Relaxed structures: Cd3Br4Cl2

Biaxial strain was applied to Cd3Br4Cl2 in the (100) plane. Positive strain is tensile. Indices refer to the conventional cell of the ordered crystal (P-1). On the hexagonal axes of the simpler crystal in which Br and Cl aren't told apart, (100) is of the type {0001}. The atoms and the rest of the lattice relaxed, so that the only stress is the imposed one.

Cd3Br4Cl2 (P-1), relaxed in LDA (CP2K):
{"group": "P-1", "cell": {"a": 6.422, "b": 6.744, "c": 6.752, "alpha": 119.96, "beta": 99.7, "gamma": 100.86}, "sites": [["Br", "2i", 0.2611, 0.4259, 0.0904], ["Br", "2i", 0.2612, 0.7569, 0.7519], ["Cd", "1a", 0, 0, 0], ["Cd", "2i", 0.0036, 0.3293, 0.6652], ["Cl", "2i", 0.235, 0.0795, 0.4101]]}

Cd3Br4Cl2 (P-1), -1.2% biaxial strain in the (100) plane, relaxed in r2SCAN+D3(BJ) (VASP):
{"group": "P-1", "cell": {"a": 6.65, "b": 6.736, "c": 6.743, "alpha": 119.96, "beta": 99.38, "gamma": 100.44}, "sites": [["Br", "2i", 0.2566, 0.4241, 0.0886], ["Br", "2i", 0.2566, 0.7553, 0.7506], ["Cd", "1a", 0, 0, 0], ["Cd", "2i", 0.0031, 0.3296, 0.6653], ["Cl", "2i", 0.2306, 0.078, 0.4089]]}

Cd3Br4Cl2 (P-1), -1.2% biaxial strain in the (100) plane, relaxed in rev-vdW-DF2 (VASP):
{"group": "P-1", "cell": {"a": 6.647, "b": 6.762, "c": 6.769, "alpha": 119.95, "beta": 99.43, "gamma": 100.47}, "sites": [["Br", "2i", 0.2588, 0.4246, 0.0893], ["Br", "2i", 0.259, 0.7562, 0.7512], ["Cd", "1a", 0, 0, 0], ["Cd", "2i", 0.0031, 0.3295, 0.6652], ["Cl", "2i", 0.2337, 0.0788, 0.4101]]}

Cd3Br4Cl2 (P-1), -1.2% biaxial strain in the (100) plane, relaxed in LDA (CP2K):
{"group": "P-1", "cell": {"a": 6.48, "b": 6.663, "c": 6.671, "alpha": 119.96, "beta": 99.48, "gamma": 100.68}, "sites": [["Br", "2i", 0.2623, 0.4266, 0.0909], ["Br", "2i", 0.2623, 0.7576, 0.7522], ["Cd", "1a", 0, 0, 0], ["Cd", "2i", 0.0038, 0.3299, 0.6656], ["Cl", "2i", 0.2361, 0.08, 0.4104]]}

Cd3Br4Cl2 (P-1), -2.4% biaxial strain in the (100) plane, relaxed in r2SCAN+D3(BJ) (VASP):
{"group": "P-1", "cell": {"a": 6.655, "b": 6.661, "c": 6.704, "alpha": 99.17, "beta": 100.28, "gamma": 119.96}, "sites": [["Br", "2i", 0.2439, 0.2489, 0.742], ["Br", "2i", 0.4247, 0.089, 0.2579], ["Cd", "1a", 0, 0, 0], ["Cd", "2i", 0.3302, 0.6656, 0.0029], ["Cl", "2i", 0.0787, 0.4093, 0.2318]]}

Cd3Br4Cl2 (P-1), -2.4% biaxial strain in the (100) plane, relaxed in rev-vdW-DF2 (VASP):
{"group": "P-1", "cell": {"a": 6.68, "b": 6.687, "c": 6.699, "alpha": 99.24, "beta": 100.27, "gamma": 119.95}, "sites": [["Br", "2i", 0.2431, 0.2483, 0.7398], ["Br", "2i", 0.4253, 0.0899, 0.2602], ["Cd", "1a", 0, 0, 0], ["Cd", "2i", 0.3302, 0.6656, 0.0035], ["Cl", "2i", 0.0791, 0.4104, 0.2347]]}

Cd3Br4Cl2 (P-1), -2.4% biaxial strain in the (100) plane, relaxed in LDA (CP2K):
{"group": "P-1", "cell": {"a": 6.537, "b": 6.582, "c": 6.59, "alpha": 119.96, "beta": 99.25, "gamma": 100.5}, "sites": [["Br", "2i", 0.2634, 0.4272, 0.0913], ["Br", "2i", 0.2635, 0.7584, 0.7525], ["Cd", "1a", 0, 0, 0], ["Cd", "2i", 0.0039, 0.3305, 0.6659], ["Cl", "2i", 0.2372, 0.0805, 0.4107]]}

Cd3Br4Cl2 (P-1), -3.6% biaxial strain in the (100) plane, relaxed in r2SCAN+D3(BJ) (VASP):
{"group": "P-1", "cell": {"a": 6.573, "b": 6.579, "c": 6.757, "alpha": 98.94, "beta": 100.16, "gamma": 119.96}, "sites": [["Br", "2i", 0.2431, 0.2484, 0.7407], ["Br", "2i", 0.4254, 0.0891, 0.2593], ["Cd", "1a", 0, 0, 0], ["Cd", "2i", 0.3308, 0.6658, 0.0026], ["Cl", "2i", 0.0795, 0.4098, 0.2329]]}

Cd3Br4Cl2 (P-1), -3.6% biaxial strain in the (100) plane, relaxed in rev-vdW-DF2 (VASP):
{"group": "P-1", "cell": {"a": 6.597, "b": 6.604, "c": 6.752, "alpha": 99.0, "beta": 100.16, "gamma": 119.95}, "sites": [["Br", "2i", 0.2421, 0.248, 0.7384], ["Br", "2i", 0.4261, 0.0903, 0.2615], ["Cd", "1a", 0, 0, 0], ["Cd", "2i", 0.3309, 0.666, 0.0034], ["Cl", "2i", 0.0799, 0.4108, 0.2359]]}

Cd3Br4Cl2 (P-1), -3.6% biaxial strain in the (100) plane, relaxed in LDA (CP2K):
{"group": "P-1", "cell": {"a": 6.502, "b": 6.509, "c": 6.595, "alpha": 99.01, "beta": 100.36, "gamma": 119.96}, "sites": [["Br", "2i", 0.2407, 0.2471, 0.7354], ["Br", "2i", 0.4279, 0.0917, 0.2646], ["Cd", "1a", 0, 0, 0], ["Cd", "2i", 0.3311, 0.6662, 0.0039], ["Cl", "2i", 0.0811, 0.4111, 0.2383]]}

Cd3Br4Cl2 (P-1), -3.6% biaxial strain in the (100) plane, other dimensions held, relaxed in r2SCAN+D3(BJ) (VASP):
{"group": "P-1", "cell": {"a": 6.569, "b": 6.573, "c": 6.579, "alpha": 119.96, "beta": 99.29, "gamma": 100.27}, "sites": [["Br", "2i", 0.2648, 0.7586, 0.7525], ["Br", "2i", 0.265, 0.4275, 0.0926], ["Cd", "1a", 0, 0, 0], ["Cd", "2i", 0.005, 0.3306, 0.6662], ["Cl", "2i", 0.2401, 0.0799, 0.4117]]}

Cd3Br4Cl2 (P-1), -3.6% biaxial strain in the (100) plane, other dimensions held, relaxed in rev-vdW-DF2 (VASP):
{"group": "P-1", "cell": {"a": 6.565, "b": 6.597, "c": 6.604, "alpha": 119.95, "beta": 99.32, "gamma": 100.3}, "sites": [["Br", "2i", 0.2671, 0.7597, 0.7528], ["Br", "2i", 0.2672, 0.4283, 0.0936], ["Cd", "1a", 0, 0, 0], ["Cd", "2i", 0.0057, 0.3308, 0.6664], ["Cl", "2i", 0.2429, 0.0804, 0.4126]]}

Cd3Br4Cl2 (P-1), -3.6% biaxial strain in the (100) plane, other dimensions held, relaxed in LDA (CP2K):
{"group": "P-1", "cell": {"a": 6.394, "b": 6.502, "c": 6.509, "alpha": 119.96, "beta": 99.39, "gamma": 100.51}, "sites": [["Br", "2i", 0.2707, 0.7613, 0.7536], ["Br", "2i", 0.271, 0.4307, 0.096], ["Cd", "1a", 0, 0, 0], ["Cd", "2i", 0.0072, 0.3309, 0.6667], ["Cl", "2i", 0.2465, 0.0814, 0.4131]]}
